Computed properties of Al6Sb5Bi (P-4m2)

This crystal was built from In6Sb5Bi (P-4m2; itself made from InSb by substitution) by replacing In by Al.

How was it computed?
PBE: plane-wave DFT, gave the structure
HSE06: hybrid DFT, at the PBE geometry
PET-OMAD-S: machine-learned potential, relaxed for itself

Computing times, on virtual CPUs of a shared Intel Xeon (Granite Rapids) server
Method | k-points | One run
PBE | 6×6×2 | 1.9 min on 1 CPU
r2SCAN | 6×6×2 | 78 s on 1 CPU
HSE06 | 3×3×1 | 2.2 min on 1 CPU
PET-OMAD-S | n/a | under 1 s on 1 CPU
One run is the wall time to compute the 12-atom cell from scratch, at fixed geometry with those k-points, plus any analysis of its bands, orbitals and charges, which differs between methods.

The HSE06 k-mesh misses a band edge, which was reached by a step of 0.19 eV along the PBE bands. Spin-orbit coupling is left out of the properties listed below, though the crystal holds Bi.

Where are the atoms?
data_Al6Sb5Bi
_symmetry_space_group_name_H-M 'P-4m2'
_symmetry_Int_Tables_number 115
_cell_length_a 4.429
_cell_length_b 4.429
_cell_length_c 18.744
_cell_angle_alpha 90
_cell_angle_beta 90
_cell_angle_gamma 90
loop_
_atom_site_label
_atom_site_fract_x
_atom_site_fract_y
_atom_site_fract_z
Al1 0 0.5 0.0874
Al2 0.5 0 0.2526
Al3 0 0.5 0.4175
Sb1 0.5 0.5 0.17
Sb2 0 0 0.3351
Sb3 0.5 0.5 0.5
Bi1 0 0 0

What does the calculation predict?
Property | PBE | HSE06 | PET-OMAD-S
Band gap (eV) | 0.92 | 1.63 | n/a
Formation energy (eV/atom) | −0.131 | n/a | −0.077
Volume per atom (Å³) | 30.64 | n/a | 29.59
Bulk modulus (GPa) | 48 | n/a | 49

In PBE the gap is direct; the valence edge is mainly Sb p and Bi p; the conduction edge is mainly Al s and Sb s.

What is known of its stability?
At 0 K, PBE finds no imaginary vibration at the zone centre.